Relaxed structures: CaBi2TiO6

In CaBi2TiO6, a fraction x of the Bi atoms was replaced by Sb. Every composition used one cell of 10 atoms with 2 of these sites, and the atoms and the lattice relaxed.

CaBi2TiO6 (R3), relaxed in rev-vdW-DF2+U (VASP):
{"group": "R3", "cell": {"a": 5.81, "c": 14.517}, "sites": [["Bi", "3a", 0, 0, 0.2801], ["Bi", "3a", 0, 0, 0.7778], ["Ca", "3a", 0, 0, 0.0006], ["O", "9b", 0.0054, 0.4141, 0.2237], ["O", "9b", 0.0853, 0.6964, 0.064], ["Ti", "3a", 0, 0, 0.4946]]}

CaBi2TiO6 (R3), relaxed in MS1 (VASP):
{"group": "R3", "cell": {"a": 5.81, "c": 14.695}, "sites": [["Bi", "3a", 0, 0, 0.2852], ["Bi", "3a", 0, 0, 0.7805], ["Ca", "3a", 0, 0, 0.9997], ["O", "9b", 0.008, 0.4196, 0.2215], ["O", "9b", 0.0848, 0.6935, 0.0637], ["Ti", "3a", 0, 0, 0.4952]]}

CaBi2TiO6 (R3), relaxed in r2SCAN+D3(BJ)-ATM (our DFT code):
{"group": "R3", "cell": {"a": 5.779, "c": 14.415}, "sites": [["Bi", "3a", 0, 0, 0.2843], ["Bi", "3a", 0, 0, 0.7781], ["Ca", "3a", 0, 0, 0.0011], ["O", "9b", 0.0065, 0.4262, 0.2223], ["O", "9b", 0.0872, 0.6966, 0.0627], ["Ti", "3a", 0, 0, 0.4976]]}

CaBi2TiO6 (R3), relaxed in PBEsol+U (SIESTA):
{"group": "R3", "cell": {"a": 5.788, "c": 14.431}, "sites": [["Bi", "3a", 0, 0, 0.2772], ["Bi", "3a", 0, 0, 0.7753], ["Ca", "3a", 0, 0, 0.0002], ["O", "9b", 0.0075, 0.4157, 0.2244], ["O", "9b", 0.0874, 0.7003, 0.0651], ["Ti", "3a", 0, 0, 0.495]]}

CaBiSbTiO6 (R3), unstable to distortion according to a learned potential, relaxed in PBEsol (our DFT code) (doubtful: two programs disagree under PBEsol):
{"group": "R3", "cell": {"a": 5.727, "c": 14.546}, "sites": [["Bi", "3a", 0, 0, 0.2856], ["Ca", "3a", 0, 0, 0.0037], ["O", "9b", 0.0877, 0.6983, 0.0639], ["O", "9b", 0.0951, 0.3387, 0.5513], ["Sb", "3a", 0, 0, 0.7879], ["Ti", "3a", 0, 0, 0.4932]]}

CaBiSbTiO6 (R3), unstable to distortion according to a learned potential, relaxed in rev-vdW-DF2+U (VASP):
{"group": "R3", "cell": {"a": 5.775, "c": 14.623}, "sites": [["Bi", "3a", 0, 0, 0.7174], ["Ca", "3a", 0, 0, 0.9962], ["O", "9b", 0.0077, 0.4221, 0.7809], ["O", "9b", 0.0307, 0.7529, 0.6023], ["Sb", "3a", 0, 0, 0.212], ["Ti", "3a", 0, 0, 0.5088]]}

CaBiSbTiO6 (R3), unstable to distortion according to a learned potential, relaxed in MS1 (VASP):
{"group": "R3", "cell": {"a": 5.799, "c": 14.929}, "sites": [["Bi", "3a", 0, 0, 0.7096], ["Ca", "3a", 0, 0, 0.9972], ["O", "9b", 0.0082, 0.4376, 0.7843], ["O", "9b", 0.0397, 0.7623, 0.6025], ["Sb", "3a", 0, 0, 0.207], ["Ti", "3a", 0, 0, 0.5098]]}

CaBiSbTiO6 (R3), unstable to distortion according to a learned potential, relaxed in r2SCAN+D3(BJ)-ATM (our DFT code):
{"group": "R3", "cell": {"a": 5.778, "c": 14.684}, "sites": [["Bi", "3a", 0, 0, 0.7099], ["Ca", "3a", 0, 0, 0.9962], ["O", "9b", 0.0102, 0.448, 0.7844], ["O", "9b", 0.0506, 0.7713, 0.6029], ["Sb", "3a", 0, 0, 0.2077], ["Ti", "3a", 0, 0, 0.508]]}

CaBiSbTiO6 (R3), unstable to distortion according to a learned potential, relaxed in PBEsol+U (SIESTA):
{"group": "R3", "cell": {"a": 5.739, "c": 14.533}, "sites": [["Bi", "3a", 0, 0, 0.2779], ["Ca", "3a", 0, 0, 0.0027], ["O", "9b", 0.0808, 0.3357, 0.5543], ["O", "9b", 0.0827, 0.6951, 0.0658], ["Sb", "3a", 0, 0, 0.7835], ["Ti", "3a", 0, 0, 0.4918]]}

CaSb2TiO6 (R3), relaxed in rev-vdW-DF2+U (VASP):
{"group": "R3", "cell": {"a": 5.839, "c": 14.935}, "sites": [["Ca", "3a", 0, 0, 0.0018], ["O", "9b", 0.1094, 0.7195, 0.0607], ["O", "9b", 0.1223, 0.3442, 0.5486], ["Sb", "3a", 0, 0, 0.2996], ["Sb", "3a", 0, 0, 0.7934], ["Ti", "3a", 0, 0, 0.4936]]}

CaSb2TiO6 (R3), relaxed in MS1 (VASP):
{"group": "R3", "cell": {"a": 5.86, "c": 15.604}, "sites": [["Ca", "3a", 0, 0, 0.9969], ["O", "9b", 0.1333, 0.75, 0.0629], ["O", "9b", 0.1454, 0.3433, 0.5437], ["Sb", "3a", 0, 0, 0.3099], ["Sb", "3a", 0, 0, 0.7978], ["Ti", "3a", 0, 0, 0.4918]]}

CaSb2TiO6 (R3), relaxed in PBEsol+U (SIESTA):
{"group": "R3", "cell": {"a": 5.771, "c": 14.439}, "sites": [["Ca", "3a", 0, 0, 0.9961], ["O", "9b", 0.0043, 0.4279, 0.7805], ["O", "9b", 0.03, 0.7576, 0.6056], ["Sb", "3a", 0, 0, 0.2145], ["Sb", "3a", 0, 0, 0.7108], ["Ti", "3a", 0, 0, 0.5044]]}
